CePbSc2O6 (R32)

CePbSc2O6 was derived from CePbAl2O6 (R32; itself made from PrAlO3 by substitution) by replacing Al by Sc.

How was it computed?
Structure relaxed by PBE in the program VASP. Relaxed separately: the machine-learned potential SevenNet-0.

Computing times, on virtual CPUs of a shared server
Method | k-points | One run
PBE (VASP) | 6×6×6 | 4.7 min on 2 CPUs
SevenNet-0 | n/a | under 1 s on 1 CPU
One run is the wall time to compute the 10-atom cell from scratch, at fixed geometry with those k-points, plus any analysis of its bands, orbitals and charges, which differs between methods.

A machine-learned potential finds that this structure, once disturbed, distorts and gains at least 32 meV per atom. Spin-orbit coupling is left out of the properties listed below, though the crystal holds Pb.

Where are the atoms?
The crystal is trigonal (R32). Its primitive cell in JSON:
{"lattice_angstrom": [[2.8896, -1.6683, 4.6854], [0.0, 3.3366, 4.6854], [-2.8896, -1.6683, 4.6854]], "species": ["O", "O", "O", "O", "O", "O", "Sc", "Sc", "Ce", "Pb"], "fractional": [[0.0757, 0.5, 0.9243], [0.5, 0.9243, 0.0757], [0.9243, 0.0757, 0.5], [0.3754, 0.0, 0.6246], [0.6246, 0.3754, 0.0], [0.0, 0.6246, 0.3754], [0.2472, 0.2472, 0.2472], [0.7528, 0.7528, 0.7528], [0.0, 0.0, 0.0], [0.5, 0.5, 0.5]]}

Ce has 3 O at 2.17 Å; Sc has 6 O at 2.06 to 2.18 Å; Pb has 3 O at 2.45 Å.

What does the calculation predict?
Method | Band gap (eV) | Formation energy (eV/atom) | Volume per atom (Å³)
PBE | 0.85 | −2.904 | 13.55
SevenNet-0 | n/a | −2.958 | 13.53

In PBE the gap is nearly direct; the valence edge is mainly O p; the conduction edge is mainly Ce f. Local-orbital PBE in the program CP2K disagrees on the band gap, giving 0.57 eV.

What is known of its stability?
At 0 K, SevenNet-0 finds it unstable, with imaginary vibration at the zone centre (down to 127i cm⁻¹).